Relaxed structures: HgBr

In HgBr, every Br atom was replaced by Cl or I. Each began in the structure of HgBr, and the atoms and the lattice relaxed within its symmetry.

HgBr (I4/mmm), relaxed in PBEsol+D3(BJ) (SIESTA) (doubtful: it relaxed to a cell whose proportions differ from the given one's by over 8%):
{"group": "I4/mmm", "cell": {"a": 4.228, "c": 11.182}, "sites": [["Br", "4e", 0, 0, 0.3506], ["Hg", "4e", 0, 0, 0.1144]]}

HgCl (I4/mmm), relaxed in LDA (Quantum ESPRESSO):
{"group": "I4/mmm", "cell": {"a": 4.293, "c": 10.847}, "sites": [["Cl", "4e", 0, 0, 0.3406], ["Hg", "4e", 0, 0, 0.1169]]}

HgCl (I4/mmm), relaxed in PBEsol+D3(BJ) (SIESTA) (doubtful: it relaxed to a cell whose proportions differ from the given one's by over 8%):
{"group": "I4/mmm", "cell": {"a": 4.044, "c": 11.056}, "sites": [["Cl", "4e", 0, 0, 0.3431], ["Hg", "4e", 0, 0, 0.115]]}

HgI (I4/mmm), relaxed in LDA (Quantum ESPRESSO):
{"group": "I4/mmm", "cell": {"a": 4.699, "c": 11.571}, "sites": [["Hg", "4e", 0, 0, 0.1123], ["I", "4e", 0, 0, 0.3504]]}

HgI (I4/mmm), relaxed in PBEsol+D3(BJ) (SIESTA) (doubtful: it relaxed to a cell whose proportions differ from the given one's by over 8%):
{"group": "I4/mmm", "cell": {"a": 4.448, "c": 11.656}, "sites": [["Hg", "4e", 0, 0, 0.1113], ["I", "4e", 0, 0, 0.3537]]}

HgCl (I4/mmm), held on the lattice of HgBr, relaxed in r2SCAN+D3(BJ) (VASP):
{"group": "I4/mmm", "cell": {"a": 4.643, "c": 11.293}, "sites": [["Cl", "4e", 0, 0, 0.3315], ["Hg", "4e", 0, 0, 0.1148]]}

HgCl (I4/mmm), held on the lattice of HgBr, relaxed in rev-vdW-DF2 (VASP):
{"group": "I4/mmm", "cell": {"a": 4.641, "c": 11.356}, "sites": [["Cl", "4e", 0, 0, 0.3329], ["Hg", "4e", 0, 0, 0.1153]]}

HgCl (I4/mmm), held on the lattice of HgBr, relaxed in LDA (Quantum ESPRESSO):
{"group": "I4/mmm", "cell": {"a": 4.464, "c": 11.082}, "sites": [["Cl", "4e", 0, 0, 0.3333], ["Hg", "4e", 0, 0, 0.1154]]}

HgCl (I4/mmm), held on the lattice of HgBr, relaxed in PBEsol+D3(BJ) (SIESTA) (doubtful: it relaxed to a cell whose proportions differ from the given one's by over 8%):
{"group": "I4/mmm", "cell": {"a": 4.228, "c": 11.182}, "sites": [["Cl", "4e", 0, 0, 0.3398], ["Hg", "4e", 0, 0, 0.1148]]}
